Relaxed structures: In

In pure In, a fraction x of the In atoms was replaced by Al. Every composition used one cell of 4 atoms, and the atoms and the lattice relaxed.

AlIn3 (I4/mmm), unstable to distortion according to a learned potential, relaxed in r2SCAN (VASP):
{"group": "I4/mmm", "cell": {"a": 4.781, "c": 8.406}, "sites": [["Al", "2a", 0, 0, 0], ["In", "2b", 0, 0, 0.5], ["In", "4d", 0, 0.5, 0.25]]}

AlIn3 (I4/mmm), unstable to distortion according to a learned potential, relaxed in rSCAN (VASP):
{"group": "I4/mmm", "cell": {"a": 4.789, "c": 8.389}, "sites": [["Al", "2a", 0, 0, 0], ["In", "2b", 0, 0, 0.5], ["In", "4d", 0, 0.5, 0.25]]}

AlIn3 (I4/mmm), unstable to distortion according to a learned potential, relaxed in LDA (SIESTA):
{"group": "I4/mmm", "cell": {"a": 4.719, "c": 8.249}, "sites": [["Al", "2a", 0, 0, 0], ["In", "2b", 0, 0, 0.5], ["In", "4d", 0, 0.5, 0.25]]}

AlIn (P4/mmm), relaxed in r2SCAN (VASP):
{"group": "P4/mmm", "cell": {"a": 3.035, "c": 4.622}, "sites": [["Al", "1a", 0, 0, 0], ["In", "1d", 0.5, 0.5, 0.5]]}

AlIn (P4/mmm), relaxed in rSCAN (VASP):
{"group": "P4/mmm", "cell": {"a": 3.03, "c": 4.679}, "sites": [["Al", "1a", 0, 0, 0], ["In", "1d", 0.5, 0.5, 0.5]]}

AlIn (P4/mmm), relaxed in LDA (SIESTA):
{"group": "P4/mmm", "cell": {"a": 2.997, "c": 4.599}, "sites": [["Al", "1a", 0, 0, 0], ["In", "1d", 0.5, 0.5, 0.5]]}

Al3In (I4/mmm), relaxed in rSCAN (VASP):
{"group": "I4/mmm", "cell": {"a": 4.156, "c": 8.591}, "sites": [["Al", "2b", 0, 0, 0.5], ["Al", "4d", 0, 0.5, 0.25], ["In", "2a", 0, 0, 0]]}

Al3In (I4/mmm), relaxed in LDA (SIESTA):
{"group": "I4/mmm", "cell": {"a": 4.111, "c": 8.525}, "sites": [["Al", "2b", 0, 0, 0.5], ["Al", "4d", 0, 0.5, 0.25], ["In", "2a", 0, 0, 0]]}

Al (I4/mmm), relaxed in rSCAN (VASP):
{"group": "I4/mmm", "cell": {"a": 2.813, "c": 4.035}, "sites": [["Al", "2a", 0, 0, 0]]}
